Relaxed structures: Al2O3

One point defect at a time was put into Al2O3: O vacancy (site 1 of 3); O vacancy (site 2 of 3); H interstitial. The perfect cell has 30 atoms. Its lattice was held, and the atoms relaxed.

A neutral H interstitial in Al2O3 (C2/m), 30-atom cell, spin-polarized, relaxed in PBE (VASP):
31
Lattice="-1.3775 -2.9412 5.5009 -4.5865 -1.4706 -5.5037 5.964 -4.4119 0.0028" pbc="T T T"
O 0.958 -4.387 -4.098
Al -3.159 -2.974 -3.734
O -1.289 -2.962 -3.114
O 2.666 -5.881 -2.394
O -3.28 -4.412 -2.376
Al -1.414 -4.409 -1.763
Al -1.438 -1.463 -1.755
O 0.432 -7.349 -1.43
O 0.44 -4.412 -1.419
Al -4.62 -4.414 -1.172
Al 1.371 -5.883 -1.12
Al 1.368 -2.937 -1.126
O -1.712 -5.9 -0.643
O 4.22 -4.414 -0.602
O -1.722 -2.92 -0.634
O 1.796 -5.897 0.596
O -4.255 -4.412 0.586
O 1.791 -2.928 0.592
H -2.692 -4.411 0.685
Al -1.367 -5.828 1.104
Al 4.63 -4.413 1.118
Al -1.368 -2.995 1.107
O -0.331 -4.411 1.422
O -0.418 -1.497 1.408
Al 1.492 -4.413 1.729
Al 1.42 -7.32 1.774
O 3.315 -4.41 2.363
O -2.666 -2.924 2.4
O 1.302 -5.883 3.123
Al 3.159 -5.892 3.748
O -0.954 -4.415 4.064
